Relaxed structures: Mn2P2O7

The crystal structure of Mn2P2O7 was changed from C2/m to C2 or P21/c. The composition was held, and the atoms and the lattice relaxed within each structure's symmetry.

Mn2P2O7 (C2/m), started as C2/m, spin-polarized, relaxed in LDA (Quantum ESPRESSO):
{"group": "C2/m", "cell": {"a": 6.53, "b": 8.415, "c": 4.503, "beta": 102.68}, "sites": [["Mn", "4g", 0, 0.1925, 0], ["O", "2d", 0, 0.5, 0.5], ["O", "4i", 0.1212, 0, 0.2882], ["O", "8j", 0.2284, 0.3494, 0.2225], ["P", "4i", 0.2199, 0.5, 0.4083]]}

Mn2P2O7 (P21/c), spin-polarized, not the ground state, relaxed in LDA (Quantum ESPRESSO):
{"group": "P2_1/c", "cell": {"a": 4.5, "b": 10.125, "c": 5.3, "beta": 97.14}, "sites": [["Mn", "4e", 0.1045, 0.6527, 0.9095], ["O", "2b", 0.5, 0, 0], ["O", "4e", 0.1244, 0.1805, 0.9619], ["O", "4e", 0.2087, 0.0441, 0.3622], ["O", "4e", 0.3853, 0.7014, 0.2423], ["P", "4e", 0.3566, 0.1122, 0.1522]]}
